Relaxed structures: Rh7In3

Films of Rh7In3 were cut with (100) or (110) faces. Each has the bulk's composition, and bare surfaces. Indices refer to the conventional cell of the ordered crystal (C2/m). On the cubic axes of the simpler crystal in which Rh and In aren't told apart, (100) is of the type {110} and (110) is of the type {511}. The in-plane lattice was held at the bulk's, and all atoms relaxed.

Rh7In3 (C2/m), relaxed in PBEsol:
{"group": "C2/m", "cell": {"a": 14.126, "b": 4.025, "c": 5.517, "beta": 104.65}, "sites": [["In", "2c", 0, 0, 0.5], ["In", "4i", 0.194, 0, 0.1104], ["Rh", "2a", 0, 0, 0], ["Rh", "4i", 0.098, 0.5, 0.3085], ["Rh", "4i", 0.0992, 0.5, 0.7998], ["Rh", "4i", 0.2027, 0, 0.6045]]}

The (100) surface of Rh7In3 (C2/m), 13.7 Å film, relaxed in r2SCAN:
20
Lattice="4.0505 0 0 0 5.5448 0 0 0 25.3718" pbc="T T F"
In 2.025 1.815 6.462
Rh 2.025 4.592 6.72
Rh 0 0.427 7.891
Rh 0 3.16 7.897
Rh 2.025 1.788 9.22
In 2.025 4.561 9.331
Rh 0 0.425 10.579
Rh 0 3.239 10.641
In 2.025 1.875 11.9
Rh 2.025 4.719 12.06
Rh 0 0.668 13.312
In 0 3.512 13.471
Rh 2.025 2.148 14.73
Rh 2.025 4.962 14.793
In 0 0.826 16.041
Rh 0 3.6 16.151
Rh 2.025 2.227 17.475
Rh 2.025 4.961 17.48
Rh 0 0.796 18.651
In 0 3.573 18.91

The (100) surface of Rh7In3 (C2/m), 13.7 Å film, relaxed in PBEsol:
20
Lattice="4.0251 0 0 0 5.5167 0 0 0 25.3718" pbc="T T F"
In 2.013 1.809 6.481
Rh 2.013 4.571 6.75
Rh 0 0.436 7.914
Rh 0 3.156 7.914
Rh 2.013 1.791 9.234
In 2.013 4.55 9.348
Rh 0 0.436 10.593
Rh 0 3.227 10.648
In 2.013 1.875 11.908
Rh 2.013 4.704 12.061
Rh 0 0.655 13.311
In 0 3.485 13.464
Rh 2.013 2.133 14.724
Rh 2.013 4.924 14.779
In 0 0.81 16.024
Rh 0 3.569 16.138
Rh 2.013 2.204 17.458
Rh 2.013 4.924 17.458
Rh 0 0.789 18.622
In 0 3.55 18.891

The (110) surface of Rh7In3 (C2/m), 7.7 Å film, relaxed in r2SCAN:
20
Lattice="5.5448 -0.0104 0 -1.8092 7.162 0 0 0 19.9648" pbc="T T F"
Rh -0.417 6.35 6.698
Rh 2.28 6.404 6.697
In -0.005 3.687 7.138
Rh 2.739 3.905 7.421
In 2.703 1.237 7.875
Rh -0.074 1.151 8.035
Rh 1.145 5.652 8.829
In 3.861 5.768 8.895
Rh 1.325 3.001 9.578
Rh 4.032 2.952 9.625
Rh 1.507 0.466 10.34
Rh 4.213 0.417 10.387
In -0.132 4.812 11.07
Rh 2.584 4.928 11.136
Rh 0.067 2.278 11.93
In 2.836 2.181 12.09
Rh 0.99 6.675 12.544
In 3.734 6.893 12.827
Rh 1.45 4.176 13.267
Rh 4.146 4.23 13.266

The (110) surface of Rh7In3 (C2/m), 7.7 Å film, relaxed in PBEsol:
20
Lattice="5.5167 0 0 -1.7866 7.1235 0 0 0 19.9648" pbc="T T F"
Rh -0.398 6.329 6.718
Rh 2.298 6.377 6.715
In -0.015 3.667 7.147
Rh 2.716 3.898 7.438
In 2.699 1.242 7.879
Rh -0.062 1.144 8.055
Rh 1.151 5.633 8.84
In 3.858 5.738 8.903
Rh 4.016 2.942 9.627
Rh 1.318 2.993 9.581
Rh 1.501 0.47 10.338
Rh 4.199 0.418 10.384
In -0.128 4.797 11.061
Rh 2.579 4.901 11.125
Rh 0.062 2.267 11.91
In 2.817 2.169 12.086
Rh 1.015 6.637 12.527
In 3.745 6.868 12.818
Rh 1.432 4.158 13.249
Rh 4.129 4.206 13.247
